TaW3S6Te2 (P-6m2)

This crystal was derived from TaMo3S6Te2 (P-6m2; itself made from MoS2 by substitution) by replacing Mo by W.

Method
PBE+D3(BJ): plane-wave DFT (VASP), gave the structure

Computing times, on virtual CPUs of a shared server
Method | k-points | One run
PBE+D3(BJ) (VASP) | 11×11×1 | 3.7 min on 2 CPUs
One run is the wall time to compute the 12-atom cell from scratch, at fixed geometry with those k-points, plus any analysis of its bands, orbitals and charges, which differs between methods.

The density of states is a broadened average over interpolated bands, and can be 20% or more from the value at the Fermi level itself. The formation energy's elemental references include the S8 molecule.

Structure
The crystal is hexagonal, P-6m2 (No. 187), with a = 3.264 Å, c = 25.042 Å. Its sites are S 2h (1/3, 2/3, 0.1781), 2i (2/3, 1/3, 0.0630), 2h (1/3, 2/3, 0.3009); W 2i (2/3, 1/3, 0.2396), 1d (1/3, 2/3, 1/2); Te 2i (2/3, 1/3, 0.4227); Ta 1c (1/3, 2/3, 0).

Properties
Property | PBE+D3(BJ)
Formation energy (eV/atom) | −0.735
Volume per atom (Å³) | 19.25
Density of states within 0.4 eV of E_F (states/eV per atom) | 0.21

It has no band gap in PBE+D3(BJ).